Relaxed structures: SnS

Superlattices of SnS and GeS were built with (010) interfaces. Each has n planes of Sn and then n of Ge, and n was varied. Each stands free: its atoms and lattice relaxed, so the two kinds of layer share one in-plane lattice. The two pure crystals are given unstrained, in the same structure.

SnS (Pnma), relaxed in r2SCAN+rVV10 (VASP):
{"group": "Pnma", "cell": {"a": 11.188, "b": 3.958, "c": 4.439}, "sites": [["S", "4c", 0.1499, 0.75, 0.5153], ["Sn", "4c", 0.1187, 0.25, 0.1277]]}

SnS (Pnma), relaxed in rev-vdW-DF2 (VASP):
{"group": "Pnma", "cell": {"a": 11.309, "b": 4.022, "c": 4.318}, "sites": [["S", "4c", 0.148, 0.75, 0.5261], ["Sn", "4c", 0.1202, 0.25, 0.1171]]}

SnGeS2 (Pmc21), 1 + 1 superlattice, relaxed in r2SCAN+rVV10 (VASP):
{"group": "Pmc2_1", "cell": {"a": 3.777, "b": 4.44, "c": 10.795}, "sites": [["Ge", "2a", 0, 0.3879, 0.3746], ["S", "2a", 0, 0.2735, 0.1574], ["S", "2b", 0.5, 0.2616, 0.8557], ["Sn", "2b", 0.5, 0.1221, 0.6122]]}

SnGeS2 (Pmc21), 1 + 1 superlattice, relaxed in rev-vdW-DF2 (VASP):
{"group": "Pmc2_1", "cell": {"a": 3.842, "b": 4.33, "c": 10.894}, "sites": [["Ge", "2a", 0, 0.3831, 0.374], ["S", "2a", 0, 0.283, 0.1558], ["S", "2b", 0.5, 0.2512, 0.8578], ["Sn", "2b", 0.5, 0.131, 0.6125]]}

SnGeS2 (P21/c), 2 + 2 superlattice, relaxed in rev-vdW-DF2 (VASP):
{"group": "P2_1/c", "cell": {"a": 7.7, "b": 4.324, "c": 10.959, "beta": 91.06}, "sites": [["Ge", "4e", 0.3749, 0.6414, 0.6301], ["S", "4e", 0.1326, 0.011, 0.6475], ["S", "4e", 0.3872, 0.5271, 0.8496], ["Sn", "4e", 0.1331, 0.1179, 0.8869]]}

SnGeS2 (Pmc21), 3 + 3 superlattice, relaxed in r2SCAN+rVV10 (VASP):
{"group": "Pmc2_1", "cell": {"a": 11.329, "b": 4.451, "c": 10.931}, "sites": [["Ge", "2a", 0, 0.0952, 0.6321], ["Ge", "4c", 0.1597, 0.3972, 0.3724], ["S", "2a", 0, 0.2398, 0.8487], ["S", "2b", 0.5, 0.2542, 0.1479], ["S", "4c", 0.1573, 0.2674, 0.1568], ["S", "4c", 0.3235, 0.2534, 0.8513], ["Sn", "2b", 0.5, 0.3663, 0.3824], ["Sn", "4c", 0.3248, 0.1264, 0.6139]]}

SnGeS2 (Pmc21), 3 + 3 superlattice, relaxed in rev-vdW-DF2 (VASP):
{"group": "Pmc2_1", "cell": {"a": 11.564, "b": 4.316, "c": 11.015}, "sites": [["Ge", "2a", 0, 0.1066, 0.6323], ["Ge", "4c", 0.1601, 0.3892, 0.3721], ["S", "2a", 0, 0.2303, 0.8515], ["S", "2b", 0.5, 0.2657, 0.1455], ["S", "4c", 0.157, 0.2765, 0.1545], ["S", "4c", 0.3234, 0.2426, 0.8535], ["Sn", "2b", 0.5, 0.3593, 0.3809], ["Sn", "4c", 0.3253, 0.1351, 0.6147]]}
